Relaxed structures: Ga2AlPAs2

Films of Ga2AlPAs2 with (010) faces were cut to different thicknesses. Each has the bulk's composition, and bare surfaces. Indices refer to the conventional cell of the ordered crystal (Imm2). The in-plane lattice was held at the bulk's, and all atoms relaxed.

Ga2AlPAs2 (Imm2), relaxed in PBEsol (VASP):
{"group": "Imm2", "cell": {"a": 3.958, "b": 11.868, "c": 5.59}, "sites": [["Al", "2a", 0, 0, 0.9878], ["As", "4d", 0, 0.1661, 0.25], ["Ga", "4d", 0, 0.3376, 0.006], ["P", "2b", 0, 0.5, 0.2503]]}

The (010) surface of Ga2AlPAs2 (Imm2), 5.9 Å film, relaxed in PBEsol (VASP):
6
Lattice="3.9582 0 0 0 5.5896 0 0 0 16.9421" pbc="T T F"
As 1.979 1.41 6.256
Ga 0 0.188 6.921
Al 1.979 2.6 8.471
P 0 3.986 8.471
Ga 0 0.188 10.021
As 1.979 1.41 10.686

The (010) surface of Ga2AlPAs2 (Imm2), 11.9 Å film, relaxed in PBEsol (VASP):
12
Lattice="3.9582 0 0 0 5.5896 0 0 0 22.8761" pbc="T T F"
As 1.979 1.454 6.259
Ga 0 0.301 7.031
Al 1.979 2.749 8.364
P 0 4.081 8.5
As 1.979 1.322 10.394
Ga 0 5.463 10.445
Ga 1.979 2.668 12.431
As 0 4.117 12.483
P 1.979 1.287 14.376
Al 0 5.544 14.512
Ga 1.979 3.096 15.845
As 0 4.249 16.617

The (010) surface of Ga2AlPAs2 (Imm2), 17.8 Å film, relaxed in PBEsol (VASP):
18
Lattice="3.9582 0 0 0 5.5896 0 0 0 28.8102" pbc="T T F"
As 1.979 1.486 6.264
Ga 0 0.328 7.028
Al 1.979 2.774 8.375
P 0 4.107 8.493
As 1.979 1.355 10.412
Ga 0 5.498 10.426
As 0 4.13 12.447
Ga 1.979 2.697 12.463
Al 0 0.019 14.405
P 1.979 1.344 14.405
Ga 1.979 2.697 16.348
As 0 4.13 16.363
As 1.979 1.355 18.398
Ga 0 5.498 18.384
P 0 4.107 20.318
Al 1.979 2.774 20.436
Ga 0 0.328 21.782
As 1.979 1.486 22.546
